Relaxed structures: BiFeO3

In BiFeO3, the spins of the Fe atoms were started parallel, alternating in sign from one plane of Fe to the next, or absent. Indices refer to the conventional cell of the ordered crystal (R3c). The atoms, the lattice and the sizes of the moments relaxed in each state.

BiFeO3 (R3c), spins ferromagnetic, relaxed in PBEsol (GPAW):
{"group": "R3c", "cell": {"a": 5.478, "c": 13.454}, "sites": [["Bi", "6a", 0, 0, 0.0095], ["Fe", "6a", 0, 0, 0.2857], ["O", "18b", 0.0129, 0.4432, 0.0446]]}

BiFeO3 (R3c), spins alternating (0001) planes, relaxed in PBEsol (GPAW):
{"group": "R3c", "cell": {"a": 5.558, "c": 13.669}, "sites": [["Bi", "6a", 0, 0, 0.0048], ["Fe", "6a", 0, 0, 0.2787], ["O", "18b", 0.0187, 0.435, 0.0485]]}

BiFeO3 (R3c), no spin, relaxed in PBEsol (GPAW):
{"group": "R3c", "cell": {"a": 5.424, "c": 12.882}, "sites": [["Bi", "6a", 0, 0, 0.0163], ["Fe", "6a", 0, 0, 0.2821], ["O", "18b", 0.0171, 0.4381, 0.0435]]}
